Relaxed structures: Mn2AlB2

In Mn2AlB2, the spins of the Mn atoms were started parallel, alternating in sign from one plane of Mn to the next, or absent. The atoms, the lattice and the sizes of the moments relaxed in each state.

Mn2AlB2 (Cmmm), spins ferromagnetic, relaxed in PBE (VASP):
{"group": "Cmmm", "cell": {"a": 2.893, "b": 11.072, "c": 2.83}, "sites": [["Al", "2a", 0, 0, 0], ["B", "4i", 0, 0.206, 0], ["Mn", "4j", 0, 0.3548, 0.5]]}

Mn2AlB2 (Cmmm), spins alternating (001) planes, relaxed in PBE (VASP):
{"group": "Cmmm", "cell": {"a": 2.889, "b": 11.122, "c": 2.833}, "sites": [["Al", "2a", 0, 0, 0], ["B", "4i", 0, 0.2061, 0], ["Mn", "4j", 0, 0.3545, 0.5]]}

Mn2AlB2 (Cmmm), spins alternating (100) planes, relaxed in PBE (VASP):
{"group": "Cmmm", "cell": {"a": 2.892, "b": 11.064, "c": 2.82}, "sites": [["Al", "2a", 0, 0, 0], ["B", "4i", 0, 0.206, 0], ["Mn", "4j", 0, 0.3561, 0.5]]}

Mn2AlB2 (Cmmm), no spin, relaxed in PBE (VASP):
{"group": "Cmmm", "cell": {"a": 2.892, "b": 11.063, "c": 2.82}, "sites": [["Al", "2a", 0, 0, 0], ["B", "4i", 0, 0.206, 0], ["Mn", "4j", 0, 0.356, 0.5]]}
